Relaxed structures: AgCuCdSiTe4

Biaxial strain was applied to AgCuCdSiTe4 in the (001) plane. Positive strain is tensile. The atoms and the rest of the lattice relaxed, so that the only stress is the imposed one.

AgCuCdSiTe4 (I-4), relaxed in HSE06 (VASP):
{"group": "I-4", "cell": {"a": 6.261, "c": 12.217}, "sites": [["Ag", "2a", 0, 0, 0], ["Cd", "2d", 0, 0.5, 0.75], ["Cu", "2b", 0, 0, 0.5], ["Si", "2c", 0, 0.5, 0.25], ["Te", "8g", 0.2145, 0.261, 0.3766]]}

AgCuCdSiTe4 (I-4), relaxed in PBEsol (Quantum ESPRESSO):
{"group": "I-4", "cell": {"a": 6.211, "c": 12.009}, "sites": [["Ag", "2a", 0, 0, 0], ["Cd", "2d", 0, 0.5, 0.75], ["Cu", "2b", 0, 0, 0.5], ["Si", "2c", 0, 0.5, 0.25], ["Te", "8g", 0.2172, 0.2577, 0.3797]]}

AgCuCdSiTe4 (I-4), relaxed in LDA (VASP):
{"group": "I-4", "cell": {"a": 6.147, "c": 11.899}, "sites": [["Ag", "2a", 0, 0, 0], ["Cd", "2d", 0, 0.5, 0.75], ["Cu", "2b", 0, 0, 0.5], ["Si", "2c", 0, 0.5, 0.25], ["Te", "8g", 0.2187, 0.2564, 0.3806]]}

AgCuCdSiTe4 (I-4), -0.8% biaxial strain in the (001) plane, relaxed in HSE06 (VASP):
{"group": "I-4", "cell": {"a": 6.209, "c": 12.328}, "sites": [["Ag", "2a", 0, 0, 0], ["Cd", "2d", 0, 0.5, 0.75], ["Cu", "2b", 0, 0, 0.5], ["Si", "2c", 0, 0.5, 0.25], ["Te", "8g", 0.2148, 0.2606, 0.3764]]}

AgCuCdSiTe4 (I-4), -0.8% biaxial strain in the (001) plane, relaxed in PBEsol (Quantum ESPRESSO):
{"group": "I-4", "cell": {"a": 6.162, "c": 12.142}, "sites": [["Ag", "2a", 0, 0, 0], ["Cd", "2d", 0, 0.5, 0.75], ["Cu", "2b", 0, 0, 0.5], ["Si", "2c", 0, 0.5, 0.25], ["Te", "8g", 0.2174, 0.2574, 0.3793]]}

AgCuCdSiTe4 (I-4), -0.8% biaxial strain in the (001) plane, relaxed in r2SCAN (VASP):
{"group": "I-4", "cell": {"a": 6.214, "c": 12.232}, "sites": [["Ag", "2a", 0, 0, 0], ["Cd", "2d", 0, 0.5, 0.75], ["Cu", "2b", 0, 0, 0.5], ["Si", "2c", 0, 0.5, 0.25], ["Te", "8g", 0.2149, 0.2586, 0.3782]]}

AgCuCdSiTe4 (I-4), -0.8% biaxial strain in the (001) plane, relaxed in LDA (VASP):
{"group": "I-4", "cell": {"a": 6.098, "c": 12.029}, "sites": [["Ag", "2a", 0, 0, 0], ["Cd", "2d", 0, 0.5, 0.75], ["Cu", "2b", 0, 0, 0.5], ["Si", "2c", 0, 0.5, 0.25], ["Te", "8g", 0.2189, 0.2561, 0.3802]]}

AgCuCdSiTe4 (I-4), +0.8% biaxial strain in the (001) plane, relaxed in HSE06 (VASP):
{"group": "I-4", "cell": {"a": 6.309, "c": 12.102}, "sites": [["Ag", "2a", 0, 0, 0], ["Cd", "2d", 0, 0.5, 0.75], ["Cu", "2b", 0, 0, 0.5], ["Si", "2c", 0, 0.5, 0.25], ["Te", "8g", 0.2142, 0.2613, 0.3769]]}

AgCuCdSiTe4 (I-4), +0.8% biaxial strain in the (001) plane, relaxed in PBEsol (Quantum ESPRESSO):
{"group": "I-4", "cell": {"a": 6.261, "c": 11.875}, "sites": [["Ag", "2a", 0, 0, 0], ["Cd", "2d", 0, 0.5, 0.75], ["Cu", "2b", 0, 0, 0.5], ["Si", "2c", 0, 0.5, 0.25], ["Te", "8g", 0.2169, 0.258, 0.38]]}

AgCuCdSiTe4 (I-4), +0.8% biaxial strain in the (001) plane, relaxed in r2SCAN (VASP):
{"group": "I-4", "cell": {"a": 6.314, "c": 11.975}, "sites": [["Ag", "2a", 0, 0, 0], ["Cd", "2d", 0, 0.5, 0.75], ["Cu", "2b", 0, 0, 0.5], ["Si", "2c", 0, 0.5, 0.25], ["Te", "8g", 0.2143, 0.2592, 0.3788]]}

AgCuCdSiTe4 (I-4), +0.8% biaxial strain in the (001) plane, relaxed in LDA (VASP):
{"group": "I-4", "cell": {"a": 6.196, "c": 11.767}, "sites": [["Ag", "2a", 0, 0, 0], ["Cd", "2d", 0, 0.5, 0.75], ["Cu", "2b", 0, 0, 0.5], ["Si", "2c", 0, 0.5, 0.25], ["Te", "8g", 0.2185, 0.2566, 0.3809]]}

AgCuCdSiTe4 (I-4), +1.6% biaxial strain in the (001) plane, relaxed in HSE06 (VASP):
{"group": "I-4", "cell": {"a": 6.359, "c": 11.951}, "sites": [["Ag", "2a", 0, 0, 0], ["Cd", "2d", 0, 0.5, 0.75], ["Cu", "2b", 0, 0, 0.5], ["Si", "2c", 0, 0.5, 0.25], ["Te", "8g", 0.2138, 0.2616, 0.3773]]}

AgCuCdSiTe4 (I-4), +1.6% biaxial strain in the (001) plane, relaxed in PBEsol (Quantum ESPRESSO):
{"group": "I-4", "cell": {"a": 6.311, "c": 11.738}, "sites": [["Ag", "2a", 0, 0, 0], ["Cd", "2d", 0, 0.5, 0.75], ["Cu", "2b", 0, 0, 0.5], ["Si", "2c", 0, 0.5, 0.25], ["Te", "8g", 0.2167, 0.2582, 0.3804]]}

AgCuCdSiTe4 (I-4), +1.6% biaxial strain in the (001) plane, relaxed in r2SCAN (VASP):
{"group": "I-4", "cell": {"a": 6.364, "c": 11.844}, "sites": [["Ag", "2a", 0, 0, 0], ["Cd", "2d", 0, 0.5, 0.75], ["Cu", "2b", 0, 0, 0.5], ["Si", "2c", 0, 0.5, 0.25], ["Te", "8g", 0.2139, 0.2594, 0.3791]]}

AgCuCdSiTe4 (I-4), +1.6% biaxial strain in the (001) plane, relaxed in LDA (VASP):
{"group": "I-4", "cell": {"a": 6.245, "c": 11.633}, "sites": [["Ag", "2a", 0, 0, 0], ["Cd", "2d", 0, 0.5, 0.75], ["Cu", "2b", 0, 0, 0.5], ["Si", "2c", 0, 0.5, 0.25], ["Te", "8g", 0.2183, 0.2569, 0.3812]]}

AgCuCdSiTe4 (I-4), +1.6% biaxial strain in the (001) plane, other dimensions held, relaxed in HSE06 (VASP):
{"group": "I-4", "cell": {"a": 6.359, "c": 12.215}, "sites": [["Ag", "2a", 0, 0, 0], ["Cd", "2d", 0, 0.5, 0.75], ["Cu", "2b", 0, 0, 0.5], ["Si", "2c", 0, 0.5, 0.25], ["Te", "8g", 0.2136, 0.2619, 0.3764]]}

AgCuCdSiTe4 (I-4), +1.6% biaxial strain in the (001) plane, other dimensions held, relaxed in PBEsol (Quantum ESPRESSO):
{"group": "I-4", "cell": {"a": 6.311, "c": 12.009}, "sites": [["Ag", "2a", 0, 0, 0], ["Cd", "2d", 0, 0.5, 0.75], ["Cu", "2b", 0, 0, 0.5], ["Si", "2c", 0, 0.5, 0.25], ["Te", "8g", 0.2164, 0.2584, 0.3799]]}

AgCuCdSiTe4 (I-4), +1.6% biaxial strain in the (001) plane, other dimensions held, relaxed in r2SCAN (VASP):
{"group": "I-4", "cell": {"a": 6.364, "c": 12.105}, "sites": [["Ag", "2a", 0, 0, 0], ["Cd", "2d", 0, 0.5, 0.75], ["Cu", "2b", 0, 0, 0.5], ["Si", "2c", 0, 0.5, 0.25], ["Te", "8g", 0.2137, 0.2597, 0.3785]]}

AgCuCdSiTe4 (I-4), +1.6% biaxial strain in the (001) plane, other dimensions held, relaxed in LDA (VASP):
{"group": "I-4", "cell": {"a": 6.245, "c": 11.899}, "sites": [["Ag", "2a", 0, 0, 0], ["Cd", "2d", 0, 0.5, 0.75], ["Cu", "2b", 0, 0, 0.5], ["Si", "2c", 0, 0.5, 0.25], ["Te", "8g", 0.2181, 0.2571, 0.3808]]}
